Computed properties of Mg3CdCo2Te6 (Pm)

Mg3CdCo2Te6 was derived from Mg3CdZn2O6 (Pm; itself made from ZnO by substitution) by replacing O by Te, then replacing Zn by Co.

Method
PBE: plane-wave DFT (VASP), gave the structure
SevenNet-l3i5: machine-learned potential, relaxed for itself

Computing times, on virtual CPUs of a shared server
Method | k-points | One run
PBE (VASP) | 4×7×3 | 6.2 min on 8 CPUs
SevenNet-l3i5 | n/a | under 1 s on 1 CPU
One run is the wall time to compute the 12-atom cell from scratch, at fixed geometry with those k-points, plus any analysis of its bands, orbitals and charges, which differs between methods.

The density of states is a broadened average over interpolated bands, and can be 20% or more from the value at the Fermi level itself. The spins were started parallel, and another order may lie lower.

Properties
Formation energy (eV/atom): PBE gives −0.369, SevenNet-l3i5 gives −0.365
Spin moment per atom (μB): PBE gives 0.44
Volume per atom (Å³): PBE gives 31.81, SevenNet-l3i5 gives 30.56
Bulk modulus (GPa): SevenNet-l3i5 gives 34
Density of states within 0.4 eV of E_F (states/eV per atom): PBE gives 0.45

It has no band gap in PBE, and the states at the Fermi level are mainly Co d.

Stability
At 0 K, SevenNet-l3i5 finds no imaginary vibration in a supercell of 24 atoms.

Structure
The crystal is monoclinic (Pm). Its primitive cell in POSCAR format:
Mg3CdCo2Te6
1.0
-7.7151 0 -0.0068
0 -4.4638 0
0.0095 0 11.0849
Te Mg Co Cd
6 3 2 1
Direct
0.6662 0 0.085
0.3387 0 0.4381
0 0 0.7335
0.1663 0.5 0.0806
0.8285 0.5 0.4362
0.4999 0.5 0.7344
0.9982 0 0.9884
0.6683 0 0.3378
0.501 0.5 0.9895
0.3339 0 0.6699
0.833 0.5 0.669
0.1659 0.5 0.3376